Relaxed structures: Zr4Si4Te2SeS

The S and Te atoms of Zr4Si4Te2SeS were arranged in different patterns on the sites that they share. All patterns used one cell of 24 atoms with 6 of these sites, and the atoms and the lattice relaxed.

Zr4Si4Te2SeS (I4mm), relaxed in PBEsol (VASP):
{"group": "I4mm", "cell": {"a": 5.082, "c": 17.919}, "sites": [["S", "2a", 0, 0, 0.4483], ["Se", "2a", 0, 0, 0.9393], ["Si", "8c", 0.25, 0.25, 0.1157], ["Te", "4b", 0, 0.5, 0.3103], ["Zr", "2a", 0, 0, 0.234], ["Zr", "2a", 0, 0, 0.7337], ["Zr", "4b", 0, 0.5, 0.495]]}

Zr4Si4Te2SeS (Imm2), relaxed in PBEsol (VASP):
{"group": "Imm2", "cell": {"a": 5.066, "b": 5.093, "c": 18.127}, "sites": [["S", "2b", 0, 0.5, 0.7131], ["Se", "2a", 0, 0, 0.5574], ["Si", "8e", 0.25, 0.25, 0.3802], ["Te", "2a", 0, 0, 0.0714], ["Te", "2b", 0, 0.5, 0.1896], ["Zr", "2a", 0, 0, 0.2619], ["Zr", "2a", 0, 0, 0.7616], ["Zr", "2b", 0, 0.5, 0.4981], ["Zr", "2b", 0, 0.5, 0.9976]]}
